Crystal record: Cd2SnGeSb4 (Ama2)

Cd2SnGeSb4 was modelled from Cd2SnGeAs4 (I-42m) by rearranging the Ge and Cd atoms into a pattern of space group Ama2, then replacing As by Sb.

We optimised the atoms and lattice with plane-wave r2SCAN in VASP, keeping the symmetry. For comparison we relaxed it with PBEsol (GPAW) and the machine-learned potential MACE-MPA-0.

Computing times, on virtual CPUs of a shared Intel Xeon server
Method | k-points | One run
r2SCAN (VASP) | 5×5×4 | not given
r2SCAN (GPAW) | 5×5×4 | 42 min on 8 CPUs
PBEsol (GPAW) | 5×5×4 | 5.7 min on 8 CPUs
HSE06 (VASP) | 3×3×2 | not given
MACE-MPA-0 | n/a | under 1 s on 1 CPU
One run is the wall time to compute the 16-atom cell from scratch, at fixed geometry with those k-points, plus any analysis of its bands, orbitals and charges, which differs between methods.

The density of states is a broadened average over interpolated bands, and can be 20% or more from the value at the Fermi level itself.

The crystal is orthorhombic (Ama2). Its primitive cell in extended XYZ format, in Å:
16
Lattice="-4.5621 -6.4211 0 -4.5621 6.4211 0 0 0 -9.1856" pbc="T T T"
Cd -4.439 -0.029 0
Cd -0.123 -0.029 -4.593
Cd -2.281 3.17 -2.296
Cd -2.281 3.17 -6.889
Sb -4.528 -1.667 -6.893
Sb -4.596 4.754 -2.3
Sb -6.829 1.647 0
Sb -2.248 1.697 -4.593
Sb -4.528 -1.667 -2.293
Sb -4.596 4.754 -6.886
Sb -2.314 1.697 0
Sb -6.857 1.647 -4.593
Ge -2.281 -3.163 -6.889
Ge -2.281 -3.163 -2.296
Sn -0.138 0.011 0
Sn -4.424 0.011 -4.593

At 0 K, MACE-MPA-0 finds no imaginary vibration in a supercell of 64 atoms.

Method | Formation energy (eV/atom) | Volume per atom (Å³) | Bulk modulus (GPa) | Density of states within 0.4 eV of E_F (states/eV per atom)
r2SCAN | 0.004 | 33.63 | n/a | 0.23
PBEsol | 0.074 | 32.61 | n/a | 0.26
MACE-MPA-0 | 0.023 | 34.73 | 40 | n/a

It has no band gap in r2SCAN.